Relaxed structures: YC2

In YC2, every C atom was replaced by B, Si or Ge. Each began in the structure of YC2, and the atoms and the lattice relaxed within its symmetry.

YC2 (I4/mmm), relaxed in LDA (VASP):
{"group": "I4/mmm", "cell": {"a": 3.593, "c": 6.117}, "sites": [["C", "4e", 0, 0, 0.3943], ["Y", "2a", 0, 0, 0]]}

YC2 (I4/mmm), relaxed in OFR2 (VASP):
{"group": "I4/mmm", "cell": {"a": 3.638, "c": 6.161}, "sites": [["C", "4e", 0, 0, 0.3936], ["Y", "2a", 0, 0, 0]]}

YC2 (I4/mmm), relaxed in HSE03 (our DFT code):
{"group": "I4/mmm", "cell": {"a": 3.67, "c": 6.163}, "sites": [["C", "4e", 0, 0, 0.3955], ["Y", "2a", 0, 0, 0]]}

YB2 (I4/mmm), unstable to distortion according to a learned potential, relaxed in PBEsol (our DFT code):
{"group": "I4/mmm", "cell": {"a": 3.682, "c": 6.635}, "sites": [["B", "4e", 0, 0, 0.3836], ["Y", "2a", 0, 0, 0]]}

YB2 (I4/mmm), unstable to distortion according to a learned potential, relaxed in LDA (VASP):
{"group": "I4/mmm", "cell": {"a": 3.652, "c": 6.57}, "sites": [["B", "4e", 0, 0, 0.3832], ["Y", "2a", 0, 0, 0]]}

YB2 (I4/mmm), unstable to distortion according to a learned potential, relaxed in OFR2 (VASP):
{"group": "I4/mmm", "cell": {"a": 3.72, "c": 6.692}, "sites": [["B", "4e", 0, 0, 0.3844], ["Y", "2a", 0, 0, 0]]}

YB2 (I4/mmm), unstable to distortion according to a learned potential, relaxed in HSE06 (our DFT code):
{"group": "I4/mmm", "cell": {"a": 3.732, "c": 6.757}, "sites": [["B", "4e", 0, 0, 0.3873], ["Y", "2a", 0, 0, 0]]}

YB2 (I4/mmm), unstable to distortion according to a learned potential, relaxed in HSE03 (our DFT code):
{"group": "I4/mmm", "cell": {"a": 3.733, "c": 6.751}, "sites": [["B", "4e", 0, 0, 0.387], ["Y", "2a", 0, 0, 0]]}

YSi2 (I4/mmm), unstable to distortion according to a learned potential, relaxed in PBEsol (our DFT code):
{"group": "I4/mmm", "cell": {"a": 3.987, "c": 7.861}, "sites": [["Si", "4e", 0, 0, 0.3573], ["Y", "2a", 0, 0, 0]]}

YSi2 (I4/mmm), unstable to distortion according to a learned potential, relaxed in LDA (VASP):
{"group": "I4/mmm", "cell": {"a": 3.96, "c": 7.814}, "sites": [["Si", "4e", 0, 0, 0.3571], ["Y", "2a", 0, 0, 0]]}

YSi2 (I4/mmm), unstable to distortion according to a learned potential, relaxed in OFR2 (VASP):
{"group": "I4/mmm", "cell": {"a": 4.048, "c": 7.871}, "sites": [["Si", "4e", 0, 0, 0.3589], ["Y", "2a", 0, 0, 0]]}

YSi2 (I4/mmm), unstable to distortion according to a learned potential, relaxed in HSE06 (our DFT code):
{"group": "I4/mmm", "cell": {"a": 4.07, "c": 7.874}, "sites": [["Si", "4e", 0, 0, 0.3594], ["Y", "2a", 0, 0, 0]]}

YSi2 (I4/mmm), unstable to distortion according to a learned potential, relaxed in HSE03 (our DFT code):
{"group": "I4/mmm", "cell": {"a": 4.069, "c": 7.883}, "sites": [["Si", "4e", 0, 0, 0.3593], ["Y", "2a", 0, 0, 0]]}

YGe2 (I4/mmm), unstable to distortion according to a learned potential, relaxed in PBEsol (our DFT code):
{"group": "I4/mmm", "cell": {"a": 4.068, "c": 8.056}, "sites": [["Ge", "4e", 0, 0, 0.3533], ["Y", "2a", 0, 0, 0]]}

YGe2 (I4/mmm), unstable to distortion according to a learned potential, relaxed in LDA (VASP):
{"group": "I4/mmm", "cell": {"a": 4.032, "c": 7.98}, "sites": [["Ge", "4e", 0, 0, 0.3533], ["Y", "2a", 0, 0, 0]]}

YGe2 (I4/mmm), unstable to distortion according to a learned potential, relaxed in r2SCAN (our DFT code):
{"group": "I4/mmm", "cell": {"a": 4.16, "c": 8.065}, "sites": [["Ge", "4e", 0, 0, 0.3558], ["Y", "2a", 0, 0, 0]]}

YGe2 (I4/mmm), unstable to distortion according to a learned potential, relaxed in OFR2 (VASP):
{"group": "I4/mmm", "cell": {"a": 4.094, "c": 8.022}, "sites": [["Ge", "4e", 0, 0, 0.3544], ["Y", "2a", 0, 0, 0]]}

YGe2 (I4/mmm), unstable to distortion according to a learned potential, relaxed in HSE06 (our DFT code):
{"group": "I4/mmm", "cell": {"a": 4.145, "c": 8.077}, "sites": [["Ge", "4e", 0, 0, 0.3552], ["Y", "2a", 0, 0, 0]]}

YGe2 (I4/mmm), unstable to distortion according to a learned potential, relaxed in HSE03 (our DFT code):
{"group": "I4/mmm", "cell": {"a": 4.145, "c": 8.09}, "sites": [["Ge", "4e", 0, 0, 0.3551], ["Y", "2a", 0, 0, 0]]}

YB2 (I4/mmm), held on the lattice of YC2, relaxed in PBEsol (our DFT code):
{"group": "I4/mmm", "cell": {"a": 3.624, "c": 6.15}, "sites": [["B", "4e", 0, 0, 0.3764], ["Y", "2a", 0, 0, 0]]}

YB2 (I4/mmm), held on the lattice of YC2, relaxed in LDA (VASP):
{"group": "I4/mmm", "cell": {"a": 3.593, "c": 6.117}, "sites": [["B", "4e", 0, 0, 0.3764], ["Y", "2a", 0, 0, 0]]}

YB2 (I4/mmm), held on the lattice of YC2, relaxed in OFR2 (VASP):
{"group": "I4/mmm", "cell": {"a": 3.638, "c": 6.161}, "sites": [["B", "4e", 0, 0, 0.3767], ["Y", "2a", 0, 0, 0]]}

YB2 (I4/mmm), held on the lattice of YC2, relaxed in HSE06 (our DFT code):
{"group": "I4/mmm", "cell": {"a": 3.668, "c": 6.16}, "sites": [["B", "4e", 0, 0, 0.3784], ["Y", "2a", 0, 0, 0]]}

YB2 (I4/mmm), held on the lattice of YC2, relaxed in HSE03 (our DFT code):
{"group": "I4/mmm", "cell": {"a": 3.67, "c": 6.163}, "sites": [["B", "4e", 0, 0, 0.3782], ["Y", "2a", 0, 0, 0]]}
